Relaxed structures: LaYO3

In LaYO3, every Y atom was replaced by Al or Sc. Each began in the structure of LaYO3, and the atoms and the lattice relaxed within its symmetry.

LaYO3 (P3m1), relaxed in PBE (VASP):
{"group": "P3m1", "cell": {"a": 3.812, "c": 6.047}, "sites": [["La", "1b", "1/3", "2/3", 0.7683], ["O", "1a", 0, 0, 0.6326], ["O", "1b", "1/3", "2/3", 0.3355], ["O", "1c", "2/3", "1/3", 0.0001], ["Y", "1a", 0, 0, 0.2634]]}

LaYO3 (P3m1), relaxed in AM05 (Quantum ESPRESSO):
{"group": "P3m1", "cell": {"a": 3.788, "c": 5.949}, "sites": [["La", "1b", "1/3", "2/3", 0.7685], ["O", "1a", 0, 0, 0.6328], ["O", "1b", "1/3", "2/3", 0.3356], ["O", "1c", "2/3", "1/3", 0.0011], ["Y", "1a", 0, 0, 0.262]]}

LaAlO3 (P3m1), unstable to distortion according to a learned potential, relaxed in PBE (VASP):
{"group": "P3m1", "cell": {"a": 3.538, "c": 6.366}, "sites": [["Al", "1a", 0, 0, 0.321], ["La", "1b", "1/3", "2/3", 0.8117], ["O", "1a", 0, 0, 0.5978], ["O", "1b", "1/3", "2/3", 0.2888], ["O", "1c", "2/3", "1/3", 0.9808]]}

LaAlO3 (P3m1), unstable to distortion according to a learned potential, relaxed in AM05 (Quantum ESPRESSO):
{"group": "P3m1", "cell": {"a": 3.533, "c": 6.123}, "sites": [["Al", "1a", 0, 0, 0.3109], ["La", "1b", "1/3", "2/3", 0.8107], ["O", "1a", 0, 0, 0.5999], ["O", "1b", "1/3", "2/3", 0.2881], ["O", "1c", "2/3", "1/3", 0.9904]]}

LaScO3 (P3m1), unstable to distortion according to a learned potential, relaxed in AM05 (Quantum ESPRESSO):
{"group": "P3m1", "cell": {"a": 3.685, "c": 5.827}, "sites": [["La", "1b", "1/3", "2/3", 0.7884], ["O", "1a", 0, 0, 0.6188], ["O", "1b", "1/3", "2/3", 0.3133], ["O", "1c", "2/3", "1/3", 0], ["Sc", "1a", 0, 0, 0.2795]]}

LaScO3 (P3m1), held on the lattice of LaYO3, relaxed in PBE (VASP):
{"group": "P3m1", "cell": {"a": 3.812, "c": 6.047}, "sites": [["La", "1b", "1/3", "2/3", 0.7977], ["O", "1a", 0, 0, 0.6197], ["O", "1b", "1/3", "2/3", 0.3068], ["O", "1c", "2/3", "1/3", 0.9804], ["Sc", "1a", 0, 0, 0.2953]]}

LaScO3 (P3m1), held on the lattice of LaYO3, relaxed in AM05 (Quantum ESPRESSO):
{"group": "P3m1", "cell": {"a": 3.788, "c": 5.949}, "sites": [["La", "1b", "1/3", "2/3", 0.7951], ["O", "1a", 0, 0, 0.6198], ["O", "1b", "1/3", "2/3", 0.3091], ["O", "1c", "2/3", "1/3", 0.9839], ["Sc", "1a", 0, 0, 0.2922]]}
